Relaxed structures: HfSn4S8Se2

Biaxial strain was applied to HfSn4S8Se2 in the (001) plane. Positive strain is tensile. Indices refer to the conventional cell of the ordered crystal (C2/m). The atoms and the rest of the lattice relaxed, so that the only stress is the imposed one.

HfSn4S8Se2 (C2/m), -3% biaxial strain in the (001) plane, relaxed in r2SCAN+D3(BJ) (VASP):
{"group": "C2/m", "cell": {"a": 22.226, "b": 3.565, "c": 9.012, "beta": 104.92}, "sites": [["Hf", "2b", 0, 0.5, 0], ["S", "4i", 0.0166, 0, 0.2061], ["S", "4i", 0.0824, 0.5, 0.5893], ["S", "4i", 0.1825, 0, 0.39], ["S", "4i", 0.2175, 0, 0.8054], ["Se", "4i", 0.1227, 0.5, 0.0225], ["Sn", "4i", 0.1004, 0, 0.7976], ["Sn", "4i", 0.1999, 0.5, 0.5985]]}

HfSn4S8Se2 (C2/m), -3% biaxial strain in the (001) plane, relaxed in rev-vdW-DF2 (VASP):
{"group": "C2/m", "cell": {"a": 22.3, "b": 3.586, "c": 8.967, "beta": 105.81}, "sites": [["Hf", "2b", 0, 0.5, 0], ["S", "4i", 0.0182, 0, 0.209], ["S", "4i", 0.081, 0.5, 0.5841], ["S", "4i", 0.1815, 0, 0.3856], ["S", "4i", 0.2182, 0, 0.8104], ["Se", "4i", 0.1233, 0.5, 0.0277], ["Sn", "4i", 0.0999, 0, 0.7971], ["Sn", "4i", 0.1998, 0.5, 0.5988]]}

HfSn4S8Se2 (C2/m), -1.5% biaxial strain in the (001) plane, relaxed in r2SCAN+D3(BJ) (VASP):
{"group": "C2/m", "cell": {"a": 22.571, "b": 3.62, "c": 8.851, "beta": 104.77}, "sites": [["Hf", "2b", 0, 0.5, 0], ["S", "4i", 0.0147, 0, 0.2076], ["S", "4i", 0.0844, 0.5, 0.5888], ["S", "4i", 0.1839, 0, 0.3891], ["S", "4i", 0.2168, 0, 0.8088], ["Se", "4i", 0.1213, 0.5, 0.0262], ["Sn", "4i", 0.1011, 0, 0.7991], ["Sn", "4i", 0.2004, 0.5, 0.5998]]}

HfSn4S8Se2 (C2/m), -1.5% biaxial strain in the (001) plane, relaxed in rev-vdW-DF2 (VASP):
{"group": "C2/m", "cell": {"a": 22.645, "b": 3.641, "c": 8.812, "beta": 105.71}, "sites": [["Hf", "2b", 0, 0.5, 0], ["S", "4i", 0.0163, 0, 0.2102], ["S", "4i", 0.083, 0.5, 0.5844], ["S", "4i", 0.1827, 0, 0.385], ["S", "4i", 0.2177, 0, 0.8139], ["Se", "4i", 0.1221, 0.5, 0.0318], ["Sn", "4i", 0.1007, 0, 0.7992], ["Sn", "4i", 0.2004, 0.5, 0.6005]]}

HfSn4S8Se2 (C2/m), +1.5% biaxial strain in the (001) plane, relaxed in r2SCAN+D3(BJ) (VASP):
{"group": "C2/m", "cell": {"a": 23.265, "b": 3.731, "c": 8.545, "beta": 103.7}, "sites": [["Hf", "2b", 0, 0.5, 0], ["S", "4i", 0.0104, 0, 0.2098], ["S", "4i", 0.0891, 0.5, 0.5891], ["S", "4i", 0.1871, 0, 0.3877], ["S", "4i", 0.2149, 0, 0.8153], ["Se", "4i", 0.1182, 0.5, 0.0339], ["Sn", "4i", 0.1025, 0, 0.803], ["Sn", "4i", 0.2014, 0.5, 0.6027]]}

HfSn4S8Se2 (C2/m), +1.5% biaxial strain in the (001) plane, relaxed in rev-vdW-DF2 (VASP):
{"group": "C2/m", "cell": {"a": 23.334, "b": 3.752, "c": 8.51, "beta": 104.87}, "sites": [["Hf", "2b", 0, 0.5, 0], ["S", "4i", 0.0121, 0, 0.2123], ["S", "4i", 0.0876, 0.5, 0.5849], ["S", "4i", 0.1856, 0, 0.3837], ["S", "4i", 0.2162, 0, 0.8202], ["Se", "4i", 0.1191, 0.5, 0.0395], ["Sn", "4i", 0.1022, 0, 0.8032], ["Sn", "4i", 0.2013, 0.5, 0.6034]]}

HfSn4S8Se2 (C2/m), +3% biaxial strain in the (001) plane, relaxed in r2SCAN+D3(BJ) (VASP):
{"group": "C2/m", "cell": {"a": 23.617, "b": 3.786, "c": 8.372, "beta": 102.88}, "sites": [["Hf", "2b", 0, 0.5, 0], ["S", "4i", 0.0082, 0, 0.2116], ["S", "4i", 0.0914, 0.5, 0.5879], ["S", "4i", 0.189, 0, 0.3859], ["S", "4i", 0.2133, 0, 0.8184], ["Se", "4i", 0.1163, 0.5, 0.0377], ["Sn", "4i", 0.1028, 0, 0.8043], ["Sn", "4i", 0.2016, 0.5, 0.6036]]}

HfSn4S8Se2 (C2/m), +3% biaxial strain in the (001) plane, relaxed in rev-vdW-DF2 (VASP):
{"group": "C2/m", "cell": {"a": 23.681, "b": 3.808, "c": 8.34, "beta": 104.12}, "sites": [["Hf", "2b", 0, 0.5, 0], ["S", "4i", 0.01, 0, 0.2138], ["S", "4i", 0.0899, 0.5, 0.5842], ["S", "4i", 0.1874, 0, 0.3823], ["S", "4i", 0.2149, 0, 0.8236], ["Se", "4i", 0.1173, 0.5, 0.0435], ["Sn", "4i", 0.1026, 0, 0.8049], ["Sn", "4i", 0.2017, 0.5, 0.6047]]}

HfSn4S8Se2 (C2/m), +3% biaxial strain in the (001) plane, other dimensions held, relaxed in r2SCAN+D3(BJ) (VASP):
{"group": "C2/m", "cell": {"a": 23.604, "b": 3.786, "c": 8.718, "beta": 104.78}, "sites": [["Hf", "2b", 0, 0.5, 0], ["S", "4i", 0.009, 0, 0.2044], ["S", "4i", 0.0901, 0.5, 0.5934], ["S", "4i", 0.1877, 0, 0.3911], ["S", "4i", 0.2147, 0, 0.8113], ["Se", "4i", 0.1178, 0.5, 0.0298], ["Sn", "4i", 0.1033, 0, 0.8035], ["Sn", "4i", 0.2015, 0.5, 0.6025]]}

HfSn4S8Se2 (C2/m), +3% biaxial strain in the (001) plane, other dimensions held, relaxed in rev-vdW-DF2 (VASP):
{"group": "C2/m", "cell": {"a": 23.679, "b": 3.808, "c": 8.682, "beta": 105.84}, "sites": [["Hf", "2b", 0, 0.5, 0], ["S", "4i", 0.0106, 0, 0.2066], ["S", "4i", 0.0887, 0.5, 0.5894], ["S", "4i", 0.1863, 0, 0.3871], ["S", "4i", 0.2161, 0, 0.8164], ["Se", "4i", 0.1186, 0.5, 0.0356], ["Sn", "4i", 0.1032, 0, 0.804], ["Sn", "4i", 0.2016, 0.5, 0.6032]]}
